WVS4 (Pmma)

The starting structure is that of WS2 (P6_3/mmc), with 1/2 of the W replaced by V in one ordered arrangement.

Structure relaxed by r2SCAN+D3(BJ) in the program VASP. Also run on that structure: LDA (GPAW). Relaxed separately: rev-vdW-DF2 (VASP) and BEEF-vdW (VASP).

Computing times, on virtual CPUs of a shared Intel Xeon server
Method | k-points | One run
r2SCAN+D3(BJ) (VASP) | 3×10×6 | not given
r2SCAN+D3(BJ) (GPAW) | 3×10×6 | 3.3 min on 8 CPUs
rev-vdW-DF2 (VASP) | 3×10×6 | not given
LDA (GPAW) | 3×10×6 | 3.2 min on 4 CPUs
BEEF-vdW (VASP) | 3×10×6 | not given
r2SCAN (VASP) | 3×10×6 | not given
PBEsol+DMFT (w2dynamics) | 12×6×4 | not given
One run is the wall time to compute the 12-atom cell from scratch, at fixed geometry with those k-points, plus any analysis of its bands, orbitals and charges, which differs between methods. DMFT's k-points and times are for primitive cells, which can have fewer atoms, and one run covers its bands and all the iterations of its loop.

The formation energy's elemental references include the S8 molecule. BEEF-vdW is a GGA with nonlocal correlation for dispersion forces, fitted with surface chemistry in mind. The density of states is a broadened average over interpolated bands, and can be 20% or more from the value at the Fermi level itself. The k-mesh alone can make changes of about 3% in the density of states, so its trend here is hardly resolved.

data_WVS4
_symmetry_space_group_name_H-M 'Pmma'
_symmetry_Int_Tables_number 51
_cell_length_a 12.072
_cell_length_b 3.168
_cell_length_c 5.501
_cell_angle_alpha 90
_cell_angle_beta 90
_cell_angle_gamma 90
loop_
_atom_site_label
_atom_site_fract_x
_atom_site_fract_y
_atom_site_fract_z
S1 0.1258 0.5 0.6747
S2 0.125 0 0.1621
V1 0.75 0 0.1705
W1 0.25 0.5 0.3391

Property | Method and value
Formation energy (eV/atom) | r2SCAN+D3(BJ) gives −1.010, rev-vdW-DF2 gives −0.994, BEEF-vdW gives −0.858
Volume per atom (Å³) | r2SCAN+D3(BJ) gives 17.53, rev-vdW-DF2 gives 17.50, BEEF-vdW gives 19.07
Density of states within 0.4 eV of E_F (states/eV per atom) | r2SCAN+D3(BJ) gives 0.44, rev-vdW-DF2 gives 0.52, LDA gives 0.51, BEEF-vdW gives 0.51

It has no band gap in r2SCAN+D3(BJ), and the states at the Fermi level are mainly V d and W d. The hybrid HSE06+D3(BJ) in the program VASP has no result, as it failed a test of convergence. Dynamical mean-field theory (PBEsol+DMFT in w2dynamics; U = 4.9 eV and J = 0.64 eV on V d; a static U of 3 eV on S p) describes the paramagnet at 600 K. Such results depend on U and J, and some true Mott insulators stay metals. The paramagnet is a Fermi liquid. It has a mass enhancement of 1.2 and no large unscreened d moment.